Relaxed structures: RhCo

Films of RhCo with (11-20) faces were cut to different thicknesses. Each has the bulk's composition, and bare surfaces. The in-plane lattice was held at the bulk's, and all atoms relaxed.

The (11-20) surface of RhCo (P-6m2), 9.2 Å film, spin-polarized, relaxed in PBEsol (Quantum ESPRESSO):
14
Lattice="4.1401 0 0 0 4.5431 0 0 0 20.8558" pbc="T T F"
Rh 2.07 0.793 6.492
Co 0 2.16 6.775
Rh 2.07 3.075 7.784
Co 0 4.522 7.83
Rh 2.07 0.78 9.1
Co 0 2.28 9.151
Co 0 0.013 10.428
Rh 2.07 3.054 10.428
Co 0 2.28 11.705
Rh 2.07 0.78 11.756
Co 0 4.522 13.026
Rh 2.07 3.075 13.072
Co 0 2.16 14.081
Rh 2.07 0.793 14.363
